Relaxed structures: Sb2AsS2

In Sb2AsS2, one Sb atom in 12 (3-fold site) was replaced by Mn or In. All runs used one cell of 30 atoms, in which the atoms and the lattice relaxed.

Mn substituting for Sb (3-fold site) in Sb2AsS2 (C2/m), 1 in 12, spin-polarized, relaxed in HSE06+D3 (VASP):
30
Lattice="5.418 5.8765 -0.1249 -5.418 5.8765 0.1249 5.2043 0 11.0253" pbc="T T T"
S -1.49 5.876 0.941
S 3.817 4.136 1.13
Sb -3.883 5.876 1.102
S 3.817 7.617 1.13
Sb 1.352 3.938 1.224
Sb 1.352 7.815 1.224
S 1.703 1.947 2.927
S 1.341 5.876 2.917
S 1.703 9.806 2.927
Mn 3.755 5.876 3.075
Sb -1.3 3.877 3.688
Sb -1.3 7.876 3.688
As 3.914 4.137 5.152
As 3.914 7.616 5.152
As -1.51 5.876 5.491
As 6.917 5.876 5.486
As 1.524 3.939 5.588
As 1.524 7.814 5.588
Sb 6.61 3.903 7.255
Sb 6.61 7.85 7.255
Sb 1.081 5.876 7.364
S 3.534 1.976 8.215
S 3.566 5.876 8.155
S 3.534 9.777 8.215
Sb 3.752 3.97 9.886
Sb 3.752 7.783 9.886
Sb 9.071 5.876 10.057
S 6.665 5.876 10.16
S 1.369 3.921 10.251
S 1.369 7.832 10.251

Mn substituting for Sb (3-fold site) in Sb2AsS2 (C2/m), 1 in 12, spin-polarized, relaxed in rVV10 (our DFT code):
30
Lattice="5.5215 6.0335 -0.1343 -5.5215 6.0335 0.1343 5.2879 0 11.1696" pbc="T T T"
S -1.521 6.033 0.975
Sb 1.434 4.031 1.223
S 3.946 4.29 1.236
Sb -3.976 6.033 1.236
S 3.946 7.777 1.236
Sb 1.434 8.036 1.223
S 1.716 1.976 3.003
S 1.381 6.033 2.986
S 1.716 10.091 3.003
Mn 3.753 6.033 3.104
Sb -1.296 3.991 3.749
Sb -1.296 8.076 3.749
As 3.989 4.32 5.127
As 3.989 7.747 5.127
As 7.009 6.033 5.525
As 1.537 4.051 5.65
As -1.551 6.033 5.604
As 1.537 8.016 5.65
Sb 6.688 4.011 7.334
Sb 6.688 8.055 7.334
Sb 1.076 6.033 7.47
S 3.609 2.011 8.282
S 3.644 6.033 8.262
S 3.609 10.056 8.282
Sb 3.779 4.075 10.044
Sb 3.779 7.992 10.044
Sb 9.234 6.033 10.053
S 6.775 6.033 10.263
S 1.344 3.983 10.387
S 1.344 8.084 10.387

Mn substituting for Sb (3-fold site) in Sb2AsS2 (C2/m), 1 in 12, spin-polarized, relaxed in r2SCAN+D3(BJ) (our DFT code):
30
Lattice="5.4425 5.9013 -0.1324 -5.4425 5.9013 0.1324 5.2126 0 11.0298" pbc="T T T"
S -1.512 5.901 0.942
Sb 1.38 3.953 1.209
S 3.853 4.172 1.168
Sb -3.918 5.901 1.162
S 3.853 7.631 1.168
Sb 1.38 7.849 1.209
S 1.704 1.935 2.938
S 1.358 5.901 2.927
S 1.704 9.868 2.938
Mn 3.738 5.901 3.076
Sb -1.303 3.902 3.706
Sb -1.303 7.901 3.706
As 3.916 4.18 5.101
As 3.916 7.622 5.101
As -1.531 5.901 5.518
As 6.94 5.901 5.479
As 1.529 3.956 5.585
As 1.529 7.847 5.585
Sb 6.62 3.921 7.242
Sb 6.62 7.882 7.242
Sb 1.068 5.901 7.357
S 3.542 1.973 8.204
S 3.573 5.901 8.161
S 3.542 9.83 8.204
Sb 3.741 3.988 9.908
Sb 3.741 7.814 9.908
Sb 9.112 5.901 10.013
S 6.694 5.901 10.162
S 1.353 3.91 10.263
S 1.353 7.893 10.263

In substituting for Sb (3-fold site) in Sb2AsS2 (C2/m), 1 in 12, relaxed in HSE06+D3 (VASP):
30
Lattice="5.4189 5.9535 -0.0913 -5.4189 5.9535 0.0913 5.2757 0 11.1831" pbc="T T T"
S 3.867 4.066 0.899
S -1.483 5.953 0.895
S 3.867 7.841 0.899
Sb 1.437 3.97 1.115
Sb -3.873 5.953 1.082
Sb 1.437 7.936 1.115
S 1.465 5.953 2.827
S 1.712 1.995 2.901
S 1.712 9.912 2.901
Sb -1.322 4.003 3.664
Sb -1.322 7.904 3.664
In 3.717 5.953 3.9
As 3.943 3.843 5.423
As 3.943 8.064 5.423
As -1.521 5.953 5.485
As 6.911 5.953 5.647
As 1.52 3.945 5.735
As 1.52 7.962 5.735
Sb 6.63 3.971 7.442
Sb 6.63 7.935 7.442
Sb 1.205 5.953 7.503
S 3.572 2.006 8.305
S 3.608 5.953 8.255
S 3.572 9.901 8.305
Sb 3.807 3.969 10.014
Sb 3.807 7.938 10.014
Sb 9.185 5.953 10.175
S 1.411 4.002 10.348
S 6.769 5.953 10.293
S 1.411 7.905 10.348

In substituting for Sb (3-fold site) in Sb2AsS2 (C2/m), 1 in 12, relaxed in rVV10 (our DFT code):
30
Lattice="5.5177 6.106 -0.0662 -5.5177 6.106 0.0662 5.4267 0 11.3882" pbc="T T T"
S 3.982 4.167 0.948
S -1.511 6.106 0.902
S 3.982 8.045 0.948
Sb 1.496 4.085 1.164
Sb -3.963 6.106 1.156
Sb 1.496 8.127 1.164
S 1.489 6.106 2.934
S 1.722 2.026 3.01
S 1.722 10.186 3.01
Sb -1.33 4.114 3.719
Sb -1.33 8.098 3.719
In 3.9 6.106 3.865
As 4.054 3.966 5.511
As 4.054 8.246 5.511
As -1.519 6.106 5.595
As 1.572 4.06 5.821
As 7.043 6.106 5.751
As 1.572 8.152 5.821
Sb 6.78 4.074 7.593
Sb 1.27 6.106 7.649
Sb 6.78 8.138 7.593
S 3.703 2.037 8.413
S 3.737 6.106 8.383
S 3.703 10.175 8.413
Sb 3.895 4.07 10.212
Sb 3.895 8.142 10.212
Sb 9.397 6.106 10.279
S 1.443 4.086 10.522
S 6.922 6.106 10.481
S 1.443 8.126 10.522

In substituting for Sb (3-fold site) in Sb2AsS2 (C2/m), 1 in 12, relaxed in r2SCAN+D3(BJ) (our DFT code):
30
Lattice="5.455 5.9647 -0.0879 -5.455 5.9647 0.0879 5.3175 0 11.1586" pbc="T T T"
S -1.513 5.965 0.894
S 3.881 4.126 0.998
S 3.881 7.804 0.998
Sb 1.428 3.989 1.14
Sb -3.915 5.965 1.114
Sb 1.428 7.94 1.14
S 1.71 1.977 2.93
S 1.397 5.965 2.872
S 1.71 9.952 2.93
In 3.796 5.965 3.623
Sb -1.336 4.011 3.678
Sb -1.336 7.918 3.678
As 3.984 3.935 5.34
As 3.984 7.994 5.34
As -1.528 5.965 5.507
As 6.972 5.965 5.625
As 1.567 3.973 5.695
As 1.567 7.956 5.695
Sb 6.696 3.968 7.405
Sb 6.696 7.961 7.405
Sb 1.227 5.965 7.474
S 3.656 5.965 8.236
S 3.611 2 8.282
S 3.611 9.929 8.282
Sb 3.83 3.99 10.004
Sb 3.83 7.94 10.004
Sb 9.249 5.965 10.151
S 1.43 3.987 10.332
S 6.818 5.965 10.279
S 1.43 7.942 10.332
